Relaxed structures: Cs4AuHCl2

A uniaxial stress strained Cs4AuHCl2 along [010]. Positive strain is tensile. Indices refer to the conventional cell of the ordered crystal (P2/m). The atoms and the rest of the lattice relaxed, so that the only stress is the imposed one.

Cs4AuHCl2 (P2/m), +0.5% uniaxial strain along [010], relaxed in HSE06:
{"group": "P2/m", "cell": {"a": 8.622, "b": 4.993, "c": 8.628, "beta": 109.42}, "sites": [["Au", "1a", 0, 0, 0], ["Cl", "1e", 0.5, 0.5, 0], ["Cl", "1g", 0.5, 0, 0.5], ["Cs", "2m", 0.2457, 0, 0.7373], ["Cs", "2n", 0.2534, 0.5, 0.2652], ["H", "1f", 0, 0.5, 0.5]]}

Cs4AuHCl2 (P2/m), +0.5% uniaxial strain along [010], relaxed in PBEsol:
{"group": "P2/m", "cell": {"a": 8.39, "b": 4.852, "c": 8.402, "beta": 109.41}, "sites": [["Au", "1a", 0, 0, 0], ["Cl", "1f", 0, 0.5, 0.5], ["Cl", "1g", 0.5, 0, 0.5], ["Cs", "2m", 0.2629, 0, 0.7571], ["Cs", "2n", 0.2625, 0.5, 0.2503], ["H", "1e", 0.5, 0.5, 0]]}

Cs4AuHCl2 (P2/m), +0.5% uniaxial strain along [010], relaxed in r2SCAN:
{"group": "P2/m", "cell": {"a": 8.542, "b": 4.944, "c": 8.551, "beta": 109.46}, "sites": [["Au", "1a", 0, 0, 0], ["Cl", "1f", 0, 0.5, 0.5], ["Cl", "1g", 0.5, 0, 0.5], ["Cs", "2m", 0.2631, 0, 0.7563], ["Cs", "2n", 0.2634, 0.5, 0.2515], ["H", "1e", 0.5, 0.5, 0]]}

Cs4AuHCl2 (P2/m), +1% uniaxial strain along [010], relaxed in HSE06:
{"group": "P2/m", "cell": {"a": 8.611, "b": 5.018, "c": 8.618, "beta": 109.53}, "sites": [["Au", "1a", 0, 0, 0], ["Cl", "1e", 0.5, 0.5, 0], ["Cl", "1g", 0.5, 0, 0.5], ["Cs", "2m", 0.2461, 0, 0.7376], ["Cs", "2n", 0.2532, 0.5, 0.2655], ["H", "1f", 0, 0.5, 0.5]]}

Cs4AuHCl2 (P2/m), +1% uniaxial strain along [010], relaxed in PBEsol:
{"group": "P2/m", "cell": {"a": 8.379, "b": 4.876, "c": 8.391, "beta": 109.55}, "sites": [["Au", "1a", 0, 0, 0], ["Cl", "1f", 0, 0.5, 0.5], ["Cl", "1g", 0.5, 0, 0.5], ["Cs", "2m", 0.2627, 0, 0.7568], ["Cs", "2n", 0.2627, 0.5, 0.2501], ["H", "1e", 0.5, 0.5, 0]]}

Cs4AuHCl2 (P2/m), +1% uniaxial strain along [010], relaxed in r2SCAN:
{"group": "P2/m", "cell": {"a": 8.531, "b": 4.969, "c": 8.54, "beta": 109.62}, "sites": [["Au", "1a", 0, 0, 0], ["Cl", "1f", 0, 0.5, 0.5], ["Cl", "1g", 0.5, 0, 0.5], ["Cs", "2m", 0.2629, 0, 0.7561], ["Cs", "2n", 0.2636, 0.5, 0.2514], ["H", "1e", 0.5, 0.5, 0]]}

Cs4AuHCl2 (P2/m), +1.5% uniaxial strain along [010], relaxed in HSE06:
{"group": "P2/m", "cell": {"a": 8.6, "b": 5.043, "c": 8.608, "beta": 109.64}, "sites": [["Au", "1a", 0, 0, 0], ["Cl", "1e", 0.5, 0.5, 0], ["Cl", "1g", 0.5, 0, 0.5], ["Cs", "2m", 0.2465, 0, 0.7379], ["Cs", "2n", 0.2529, 0.5, 0.2657], ["H", "1f", 0, 0.5, 0.5]]}

Cs4AuHCl2 (P2/m), +1.5% uniaxial strain along [010], relaxed in PBEsol:
{"group": "P2/m", "cell": {"a": 8.369, "b": 4.9, "c": 8.381, "beta": 109.7}, "sites": [["Au", "1a", 0, 0, 0], ["Cl", "1f", 0, 0.5, 0.5], ["Cl", "1g", 0.5, 0, 0.5], ["Cs", "2m", 0.2624, 0, 0.7565], ["Cs", "2n", 0.2629, 0.5, 0.25], ["H", "1e", 0.5, 0.5, 0]]}

Cs4AuHCl2 (P2/m), +1.5% uniaxial strain along [010], relaxed in r2SCAN:
{"group": "P2/m", "cell": {"a": 8.52, "b": 4.994, "c": 8.529, "beta": 109.77}, "sites": [["Au", "1a", 0, 0, 0], ["Cl", "1f", 0, 0.5, 0.5], ["Cl", "1g", 0.5, 0, 0.5], ["Cs", "2m", 0.2627, 0, 0.7558], ["Cs", "2n", 0.2638, 0.5, 0.2512], ["H", "1e", 0.5, 0.5, 0]]}

Cs4AuHCl2 (P2/m), +1.5% uniaxial strain along [010], other dimensions held, relaxed in HSE06:
{"group": "P2/m", "cell": {"a": 8.633, "b": 5.043, "c": 8.636, "beta": 109.31}, "sites": [["Au", "1a", 0, 0, 0], ["Cl", "1e", 0.5, 0.5, 0], ["Cl", "1g", 0.5, 0, 0.5], ["Cs", "2m", 0.247, 0, 0.7384], ["Cs", "2n", 0.2531, 0.5, 0.2657], ["H", "1f", 0, 0.5, 0.5]]}

Cs4AuHCl2 (P2/m), +1.5% uniaxial strain along [010], other dimensions held, relaxed in PBEsol:
{"group": "P2/m", "cell": {"a": 8.4, "b": 4.9, "c": 8.412, "beta": 109.26}, "sites": [["Au", "1a", 0, 0, 0], ["Cl", "1f", 0, 0.5, 0.5], ["Cl", "1g", 0.5, 0, 0.5], ["Cs", "2m", 0.2617, 0, 0.7558], ["Cs", "2n", 0.2629, 0.5, 0.2502], ["H", "1e", 0.5, 0.5, 0]]}

Cs4AuHCl2 (P2/m), +1.5% uniaxial strain along [010], other dimensions held, relaxed in r2SCAN:
{"group": "P2/m", "cell": {"a": 8.552, "b": 4.994, "c": 8.562, "beta": 109.3}, "sites": [["Au", "1a", 0, 0, 0], ["Cl", "1f", 0, 0.5, 0.5], ["Cl", "1g", 0.5, 0, 0.5], ["Cs", "2m", 0.2619, 0, 0.755], ["Cs", "2n", 0.2638, 0.5, 0.2514], ["H", "1e", 0.5, 0.5, 0]]}
